Computed properties of Li2BaTe2 (P-3m1)

Li2BaTe2 was modelled from Li2BaS2 (P-3m1) by replacing S by Te.

How was it computed?
VASP relaxed the cell in r2SCAN, with PBE PAW potentials (Li_sv, Te, Ba_sv_GW), a 520 eV cutoff, Gaussian smearing of 0.02 eV. That geometry also served for the hybrid HSE06 (VASP). A copy was also relaxed with PBEsol (Quantum ESPRESSO).

Computing times, on virtual CPUs of a shared Intel Xeon server
Method | k-points | One run
r2SCAN (VASP) | 6×6×3 | not given
PBEsol (Quantum ESPRESSO) | 6×6×3 | 89 s on 1 CPU
r2SCAN+D3(BJ) (GPAW) | 6×6×3 | not given
PBE0 (PySCF) | 4×4×2 | not given
HSE06 (VASP) | 4×4×2 | not given
One run is the wall time to compute the 5-atom cell from scratch, at fixed geometry with those k-points, plus any analysis of its bands, orbitals and charges, which differs between methods.

Spin-orbit coupling is left out of the properties listed below, though the crystal holds Te. For the thermal conductivity, force constants were fitted to randomly displaced supercells, with k-meshes of their own, for the phonons' Boltzmann equation with three-phonon, four-phonon and isotope scattering. The crystal is perfect, ordered and at its 0 K volume, and conduction and scattering by electrons are left out. With PBEsol, half of about 90 measured crystals came within a fifth and nine in ten within a factor of 1.7, not counting the softest and most anharmonic, for which no value is given.

What does the calculation predict?
Method | Band gap (eV) | Formation energy (eV/atom) | Volume per atom (Å³) | Mean lattice thermal conductivity at 300 K (W/(m K))
r2SCAN | 2.53 | −1.561 | 31.46 | n/a
HSE06 | 2.87 | n/a | n/a | n/a
PBEsol | 2.00 | −1.314 | 30.26 | 5.01

In r2SCAN the gap is indirect; the valence edge is mainly Te p; the conduction edge is mainly Ba d and Te p. MN12-L in the program VASP has no result, as it failed a test of convergence.

What is known of its stability?
At 0 K, PBEsol finds no imaginary vibration at the zone centre.

Where are the atoms?
{"space_group": "P-3m1 (No. 164)", "abc_angstrom": [4.776, 4.776, 7.964], "angles": [90, 90, 120], "sites": [["Li", "2d", 0.3333, 0.6667, 0.3805], ["Te", "2d", 0.6667, 0.3333, 0.2676], ["Ba", "1a", 0, 0, 0]]}